Cs2AgVO4 (Cmc21)

The starting structure is that of Cs2LiAsO4 (Cmc21), with As replaced by V, and Li replaced by Ag.

VASP relaxed the atoms and the lattice in PBE+U, with PBE PAW potentials (O, V_pv, Ag, Cs_sv), a 520 eV cutoff, Gaussian smearing of 0.05 eV, U = 3.25 eV on V d and 4×4×3 k-points along the computed cell's own vectors. r2SCAN was run once at that geometry, with no U, from the same starting spins. The spins are collinear and spin–orbit coupling is left out, so no moment has an orbital part. An atom's moment is the part within a sphere round it, so the atoms' moments needn't add up to the cell's.

Computing times, on virtual CPUs of a shared Intel Xeon server
Method | k-points | Work | Runs | Total CPU time
PBE+U (VASP) | 4×4×3 | 1 cell of 16 atoms, relaxed | 4 | 50 min
r2SCAN (VASP) | 4×4×3 | 1 cell of 16 atoms, fixed geometry | 1 | 38 min
A total includes any relaxation, mostly from another method's geometry, and further runs for band edges, spin states, other properties or references, whose cells and meshes can differ.

The PBE+U formation energy is against the pure elements, each relaxed by the same method but with no U on V. It includes the fitted corrections of Wang et al. (2021) that the Materials Project uses: −0.687 eV for each O and −1.700 eV for each V. In a test on known compounds, such values lay typically 0.05 eV per atom from measured enthalpies, and over 0.18 in one case of ten. It doesn't show whether the crystal is stable against other compounds.

The crystal is orthorhombic, Cmc21 (No. 36), with a = 6.271 Å, b = 13.223 Å, c = 8.497 Å. These and the sites are of the conventional cell, and the computed one has 16 atoms.

Element | Site | Position | Spin moment in PBE+U (μB) | Spin moment in r2SCAN (μB)
O | 8b | 0.2750, 0.1242, 0.1477 | 0.00 | 0.00
O | 4a | 0, 0.3728, 0.3586 | 0.00 | 0.00
O | 4a | 0, 0.1928, 0.5569 | 0.00 | 0.00
V | 4a | 0, 0.6742, 0.0533 | 0.00 | 0.00
Ag | 4a | 0, 0.2035, 0.2687 | 0.00 | 0.00
Cs | 4a | 0, 0.0674, 0.8440 | 0.00 | 0.00
Cs | 4a | 0, 0.6019, 0.4915 | 0.00 | 0.00

Property | Method and value
Net spin moment of the 16-atom cell | PBE+U gives 0.00 μB, r2SCAN gives 0.00 μB
Formation energy | PBE+U gives −1.946 eV/atom
Volume | PBE+U gives 22.02 Å³ per atom

In PBE+U the state given has no atom with a moment of 0.1 μB or more, and a gap at the computed k-points. Its spins started with sizes of 3 μB on V. The crystal was first relaxed from a start with parallel spins, and one other pattern of signs was then tried at that geometry. That ended with much the same moments as the first. An order that wasn't tried may lie lower. The relaxation kept the symmetry of the atoms and their starting spins. Any distortions of under 0.02 Å were then averaged out.